Relaxed structures: UPtSn

Films of UPtSn with (10-10) faces were cut to different thicknesses. Each has the bulk's composition, and bare surfaces. The in-plane lattice was held at the bulk's, and all atoms relaxed.

UPtSn (P-62m), spin-polarized, relaxed in PBEsol:
{"group": "P-62m", "cell": {"a": 7.301, "c": 4.144}, "sites": [["Pt", "1a", 0, 0, 0], ["Pt", "2d", "1/3", "2/3", 0.5], ["Sn", "3g", 0, 0.746, 0.5], ["U", "3f", 0, 0.4153, 0]]}

UPtSn (P-62m), spin-polarized, relaxed in PBEsol+D3(BJ)-ATM:
{"group": "P-62m", "cell": {"a": 7.214, "c": 4.121}, "sites": [["Pt", "1a", 0, 0, 0], ["Pt", "2d", "1/3", "2/3", 0.5], ["Sn", "3g", 0, 0.7463, 0.5], ["U", "3f", 0, 0.4162, 0]]}

The (10-10) surface of UPtSn (P-62m), 6.3 Å film, spin-polarized, relaxed in PBEsol:
9
Lattice="7.3011 0 0 0 4.1439 0 0 0 18.2519" pbc="T T F"
U 5.364 0 6.804
Pt 0.019 2.072 7.247
Sn 2.749 2.072 7.153
U 0.625 0 9.126
Pt 3.391 0 9.126
Sn 5.272 2.072 9.126
Pt 0.019 2.072 11.005
Sn 2.749 2.072 11.099
U 5.364 0 11.448

The (10-10) surface of UPtSn (P-62m), 6.3 Å film, spin-polarized, relaxed in PBEsol+D3(BJ)-ATM:
9
Lattice="7.2138 0 0 0 4.1212 0 0 0 18.2519" pbc="T T F"
U 5.296 0 6.79
Sn 2.721 2.061 7.146
Pt 0.017 2.061 7.243
U 0.612 0 9.126
Pt 3.36 0 9.126
Sn 5.209 2.061 9.126
Pt 0.017 2.061 11.008
Sn 2.721 2.061 11.106
U 5.296 0 11.462

The (10-10) surface of UPtSn (P-62m), 12.6 Å film, spin-polarized, relaxed in PBEsol:
18
Lattice="7.3011 0 0 0 4.1439 0 0 0 24.5751" pbc="T T F"
U 5.412 0 6.823
Sn 2.786 2.072 7.157
Pt 0.056 2.072 7.252
U 0.615 0 9.132
Pt 3.531 0 9.111
Sn 5.404 2.072 9.226
Sn 2.682 2.072 10.695
Pt 7.265 2.072 11.243
U 5.103 0 11.798
U 1.453 0 12.777
Pt 3.615 2.072 13.332
Sn 6.332 2.072 13.88
Sn 1.753 2.072 15.349
U 4.266 0 15.443
Pt 7.182 0 15.464
Pt 3.707 2.072 17.324
Sn 6.437 2.072 17.418
U 1.762 0 17.752

The (10-10) surface of UPtSn (P-62m), 12.6 Å film, spin-polarized, relaxed in PBEsol+D3(BJ)-ATM:
18
Lattice="7.2138 0 0 0 4.1212 0 0 0 24.5751" pbc="T T F"
U 5.347 0 6.84
Sn 2.757 2.061 7.184
Pt 0.055 2.061 7.288
Pt 3.493 0 9.138
U 0.601 0 9.175
Sn 5.337 2.061 9.25
Sn 2.651 2.061 10.709
Pt 7.175 2.061 11.256
U 5.046 0 11.803
U 1.439 0 12.772
Pt 3.568 2.061 13.319
Sn 6.258 2.061 13.866
Sn 1.73 2.061 15.325
U 4.208 0 15.401
Pt 7.1 0 15.437
Pt 3.662 2.061 17.287
Sn 6.364 2.061 17.391
U 1.74 0 17.735
